Relaxed structures: In2TeSe

In In2TeSe, every In atom was replaced by Al or Ga. Each began in the structure of In2TeSe, and the atoms and the lattice relaxed within its symmetry.

In2TeSe (P63mc), relaxed in HSE06+D3 (VASP):
{"group": "P6_3mc", "cell": {"a": 4.176, "c": 17.664}, "sites": [["In", "2b", "1/3", "2/3", 0.1748], ["In", "2b", "1/3", "2/3", 0.3326], ["Se", "2b", "1/3", "2/3", 0.899], ["Te", "2b", "1/3", "2/3", 0.5936]]}

In2TeSe (P63mc), relaxed in rev-vdW-DF2 (Quantum ESPRESSO):
{"group": "P6_3mc", "cell": {"a": 4.207, "c": 17.334}, "sites": [["In", "2b", "1/3", "2/3", 0.1729], ["In", "2b", "1/3", "2/3", 0.3346], ["Se", "2b", "1/3", "2/3", 0.9043], ["Te", "2b", "1/3", "2/3", 0.5883]]}

In2TeSe (P63mc), relaxed in LDA (GPAW):
{"group": "P6_3mc", "cell": {"a": 4.107, "c": 16.792}, "sites": [["In", "2b", "1/3", "2/3", 0.1723], ["In", "2b", "1/3", "2/3", 0.335], ["Se", "2b", "1/3", "2/3", 0.9062], ["Te", "2b", "1/3", "2/3", 0.5864]]}

In2TeSe (P63mc), relaxed in vdW-DF2 (SIESTA):
{"group": "P6_3mc", "cell": {"a": 4.439, "c": 17.951}, "sites": [["In", "2b", "1/3", "2/3", 0.1719], ["In", "2b", "1/3", "2/3", 0.3352], ["Se", "2b", "1/3", "2/3", 0.9028], ["Te", "2b", "1/3", "2/3", 0.59]]}

Al2TeSe (P63mc), relaxed in HSE06+D3 (VASP):
{"group": "P6_3mc", "cell": {"a": 3.905, "c": 17.257}, "sites": [["Al", "2b", "1/3", "2/3", 0.1798], ["Al", "2b", "1/3", "2/3", 0.3282], ["Se", "2b", "1/3", "2/3", 0.8898], ["Te", "2b", "1/3", "2/3", 0.6022]]}

Al2TeSe (P63mc), relaxed in rev-vdW-DF2 (Quantum ESPRESSO):
{"group": "P6_3mc", "cell": {"a": 3.935, "c": 16.903}, "sites": [["Al", "2b", "1/3", "2/3", 0.178], ["Al", "2b", "1/3", "2/3", 0.3299], ["Se", "2b", "1/3", "2/3", 0.8946], ["Te", "2b", "1/3", "2/3", 0.5974]]}

Al2TeSe (P63mc), relaxed in LDA (GPAW):
{"group": "P6_3mc", "cell": {"a": 3.866, "c": 16.555}, "sites": [["Al", "2b", "1/3", "2/3", 0.1771], ["Al", "2b", "1/3", "2/3", 0.331], ["Se", "2b", "1/3", "2/3", 0.8967], ["Te", "2b", "1/3", "2/3", 0.5952]]}

Ga2TeSe (P63mc), relaxed in HSE06+D3 (VASP):
{"group": "P6_3mc", "cell": {"a": 3.923, "c": 16.788}, "sites": [["Ga", "2b", "1/3", "2/3", 0.1806], ["Ga", "2b", "1/3", "2/3", 0.3263], ["Se", "2b", "1/3", "2/3", 0.891], ["Te", "2b", "1/3", "2/3", 0.6021]]}

Ga2TeSe (P63mc), relaxed in vdW-DF2 (SIESTA):
{"group": "P6_3mc", "cell": {"a": 4.175, "c": 17.101}, "sites": [["Ga", "2b", "1/3", "2/3", 0.1787], ["Ga", "2b", "1/3", "2/3", 0.3277], ["Se", "2b", "1/3", "2/3", 0.8935], ["Te", "2b", "1/3", "2/3", 0.6]]}
